Computed properties of Sr2PtHg (R3m)

Sr2PtHg was derived from Sr2PtZn (R3m) by replacing Zn by Hg.

Method
The geometry is from r2SCAN (our DFT code, 500 eV cutoff) under symmetry constraints. Values from PBEsol (our DFT code) and the machine-learned potential PET-MAD-S 1.6 follow a separate relaxation.

Computing times, on virtual CPUs of a shared AMD EPYC server
Method | k-points | One run
r2SCAN (our DFT code) | 10×10×10 | 2.4 min on 1 CPU
r2SCAN (VASP) | 10×10×10 | not given
PBEsol (our DFT code) | 10×10×10 | 63 s on 1 CPU
r2SCAN+SOC (our DFT code) | 10×10×10 | 3.2 min on 2 CPUs
rMS-RPBEl (VASP) | 10×10×10 | not given
HSE06 (our DFT code) | 8×8×8 | 82 s on 8 CPUs
PET-MAD-S 1.6 | n/a | under 1 s on 1 CPU
One run is the wall time to compute the 4-atom cell from scratch, at fixed geometry with those k-points, plus any analysis of its bands, orbitals and charges, which differs between methods.

The Fermi velocity is from interpolated bands, which at times puts it 10 to 20% too low. The density of states is a broadened average over interpolated bands, and can be 20% or more from the value at the Fermi level itself.

Properties
Property | r2SCAN | PBEsol | PET-MAD-S 1.6
Formation energy (eV/atom) | −0.588 | −0.520 | −0.603
Volume per atom (Å³) | 36.37 | 34.81 | 36.44
Bulk modulus (GPa) | n/a | n/a | 34
Density of states at E_F (states/eV per atom) | 0.54 | 0.59 | n/a
Highest phonon at Γ (cm⁻¹) | n/a | 138 | 135
Mean Fermi velocity (10⁵ m/s) | 5.3 | 4.9 | n/a

It has no band gap in r2SCAN. It has none in HSE06 either. With 13×13×13 k-points in place of 10×10×10, r2SCAN gives a mean Fermi velocity of 5.8 × 10⁵ m/s.

Stability
At 0 K, PBEsol finds no imaginary vibration at the zone centre.

Structure
The crystal is trigonal (R3m). Its primitive cell in extended XYZ format, in Å:
4
Lattice="-4.7108 0 0 2.3554 -4.0797 0 2.3554 1.3599 7.5699" pbc="T T T"
Hg 0 0 5.608
Sr 0 -2.72 7.52
Sr 0 -2.72 3.728
Pt 2.355 -1.36 5.652